Relaxed structures: TiIrO4

A uniaxial stress strained TiIrO4 along [001]. Positive strain is tensile. Indices refer to the conventional cell of the ordered crystal (Cmmm). On the tetragonal axes of the simpler crystal in which Ti and Ir aren't told apart, [001] is of the type <001>. The atoms and the rest of the lattice relaxed, so that the only stress is the imposed one.

TiIrO4 (Cmmm), +0.5% uniaxial strain along [001], relaxed in PBEsol (Quantum ESPRESSO):
{"group": "Cmmm", "cell": {"a": 6.401, "b": 6.435, "c": 3.075}, "sites": [["Ir", "2a", 0, 0, 0], ["O", "4g", 0.1924, 0.5, 0], ["O", "4j", 0, 0.1936, 0.5], ["Ti", "2c", 0, 0.5, 0.5]]}

TiIrO4 (Cmmm), +1% uniaxial strain along [001], relaxed in PBEsol (Quantum ESPRESSO):
{"group": "Cmmm", "cell": {"a": 6.393, "b": 6.422, "c": 3.091}, "sites": [["Ir", "2a", 0, 0, 0], ["O", "4g", 0.1921, 0.5, 0], ["O", "4j", 0, 0.1931, 0.5], ["Ti", "2c", 0, 0.5, 0.5]]}

TiIrO4 (Cmmm), +1.5% uniaxial strain along [001], relaxed in PBEsol (Quantum ESPRESSO):
{"group": "Cmmm", "cell": {"a": 6.385, "b": 6.409, "c": 3.106}, "sites": [["Ir", "2a", 0, 0, 0], ["O", "4g", 0.1918, 0.5, 0], ["O", "4j", 0, 0.1926, 0.5], ["Ti", "2c", 0, 0.5, 0.5]]}

TiIrO4 (Cmmm), +1.5% uniaxial strain along [001], other dimensions held, relaxed in PBEsol (Quantum ESPRESSO):
{"group": "Cmmm", "cell": {"a": 6.41, "b": 6.448, "c": 3.106}, "sites": [["Ir", "2a", 0, 0, 0], ["O", "4g", 0.1919, 0.5, 0], ["O", "4j", 0, 0.1926, 0.5], ["Ti", "2c", 0, 0.5, 0.5]]}
